Relaxed structures: Ni3Al4

In Ni3Al4, every Ni atom was replaced by Co, Cu or Pt. Each began in the structure of Ni3Al4, and the atoms and the lattice relaxed within its symmetry.

Co3Al4 (C2/m), relaxed in PBEsol:
{"group": "C2/m", "cell": {"a": 10.398, "b": 2.754, "c": 6.356, "beta": 107.3}, "sites": [["Al", "4i", 0.0592, 0, 0.7251], ["Al", "4i", 0.1893, 0, 0.1918], ["Co", "2b", 0, 0.5, 0], ["Co", "4i", 0.1324, 0.5, 0.4709]]}

Cu3Al4 (C2/m), relaxed in PBEsol:
{"group": "C2/m", "cell": {"a": 8.648, "b": 3.698, "c": 6.021, "beta": 97.53}, "sites": [["Al", "4i", 0.0766, 0, 0.7056], ["Al", "4i", 0.2046, 0, 0.151], ["Cu", "2b", 0, 0.5, 0], ["Cu", "4i", 0.1406, 0.5, 0.4279]]}

Pt3Al4 (C2/m), relaxed in PBEsol:
{"group": "C2/m", "cell": {"a": 8.631, "b": 3.579, "c": 6.621, "beta": 92.85}, "sites": [["Al", "4i", 0.0723, 0, 0.6919], ["Al", "4i", 0.2089, 0, 0.1417], ["Pt", "2b", 0, 0.5, 0], ["Pt", "4i", 0.1428, 0.5, 0.3954]]}

Cu3Al4 (C2/m), held on the lattice of Ni3Al4, relaxed in PBEsol:
{"group": "C2/m", "cell": {"a": 8.648, "b": 3.277, "c": 6.125, "beta": 95.12}, "sites": [["Al", "4i", 0.0712, 0, 0.7065], ["Al", "4i", 0.2047, 0, 0.1478], ["Cu", "2b", 0, 0.5, 0], ["Cu", "4i", 0.1442, 0.5, 0.4297]]}
